Relaxed structures: Sn2GeSi5

One point defect at a time was put into Sn2GeSi5: Ge-on-Si antisite (next to 1 Ge, 2 Si and 1 Sn); Si-on-Ge antisite; H interstitial. The perfect cell has 32 atoms. Its lattice was held, and the atoms relaxed.

A neutral Ge-on-Si antisite (next to 1 Ge, 2 Si and 1 Sn) in Sn2GeSi5 (Pmm2), 32-atom cell, relaxed in PBEsol (Quantum ESPRESSO):
32
Lattice="-8.0696 0 -5.7455 8.0696 0 -5.7455 0 -8.1147 -5.7455" pbc="T T T"
Sn 0 -4.025 -14.275
Si -2.023 -4.055 -12.718
Si 2.023 -4.055 -12.718
Si -6.018 -6.012 -11.446
Si -2.011 -6.014 -11.424
Si 2.011 -6.014 -11.424
Si 6.018 -6.012 -11.446
Si -2.02 -2.101 -11.421
Si 2.02 -2.101 -11.421
Si -4.023 -6.11 -10.138
Si 0 -6.109 -10.136
Si 4.023 -6.11 -10.138
Si 0 -2.017 -10.136
Ge 0 -8.11 -8.835
Ge 0 -0.034 -8.813
Sn -4.038 -4.055 -8.556
Sn 4.038 -4.055 -8.556
Sn 0 -4.064 -8.547
Sn -2.022 -0.005 -7.202
Sn 2.022 -0.005 -7.202
Si -2.024 -4.052 -6.983
Si 2.024 -4.052 -6.983
Si -2.02 -2.103 -5.674
Si 2.02 -2.103 -5.674
Ge 0 -6.104 -4.391
Si -4.035 -2.004 -4.39
Si 0 -1.997 -4.391
Si 4.035 -2.004 -4.39
Ge -4.037 0 -3.093
Ge 4.037 0 -3.093
Sn -2.022 -0.005 -1.466
Sn 2.022 -0.005 -1.466

A neutral Si-on-Ge antisite in Sn2GeSi5 (Pmm2), 32-atom cell, relaxed in PBEsol (Quantum ESPRESSO):
{"group": "Fmm2", "cell": {"a": 16.139, "b": 16.229, "c": 11.491}, "sites": [["Ge", "4a", 0, 0, 0.7312], ["Ge", "8d", 0.2496, 0, 0.2313], ["Si", "4a", 0, 0, 0.2308], ["Si", "8c", 0, 0.1217, 0.1196], ["Si", "8c", 0, 0.1237, 0.6179], ["Si", "16e", 0.1248, 0.1293, 0.5053], ["Si", "16e", 0.1248, 0.1292, 0.0064], ["Si", "16e", 0.1249, 0.2498, 0.893], ["Si", "16e", 0.2498, 0.1234, 0.6177], ["Sn", "8b", 0.25, 0.25, 0.2559], ["Sn", "8c", 0, 0.2495, 0.2559], ["Sn", "8d", 0.1232, 0, 0.3709], ["Sn", "8d", 0.1252, 0, 0.8727]]}

A neutral H interstitial in Sn2GeSi5 (Pmm2), 32-atom cell, relaxed in PBEsol (Quantum ESPRESSO):
33
Lattice="-8.0696 0 -5.7455 8.0696 0 -5.7455 0 -8.1147 -5.7455" pbc="T T T"
Ge 0.104 -8.083 -14.66
Sn -0.006 -4.047 -14.306
Sn -2.017 -7.569 -13.309
Sn 2.031 -8.088 -12.932
Si -2.017 -4.001 -12.725
Si 2.009 -4.019 -12.749
Si 2 -5.96 -11.454
Si 6.052 -6.04 -11.419
Si -2.017 -5.903 -11.363
Si -2.017 -2.051 -11.443
Si 2.006 -2.087 -11.429
Si 4.009 -6.07 -10.184
Si -0.014 -1.997 -10.16
Si -4.052 -6.08 -10.141
Si 0.018 -6.08 -10.141
Ge 3.931 -8.083 -8.915
Ge -4.042 -8.086 -8.847
Ge 0.008 -8.086 -8.847
Sn -4.033 -4.031 -8.553
Sn -0.002 -4.031 -8.553
Sn 4.041 -4.047 -8.561
Sn -2.017 -8.094 -7.235
Sn 2.003 -8.088 -7.186
Si -2.017 -4.118 -6.982
Si 2.026 -4.019 -7.003
H -2.017 -1.15 -6.608
Si 2.035 -5.96 -5.708
Si 2.029 -2.087 -5.684
Si -2.017 -2.297 -5.529
Si 0.026 -6.07 -4.438
Si -4.071 -1.989 -4.375
Si 0.037 -1.989 -4.375
Si 4.049 -1.997 -4.415
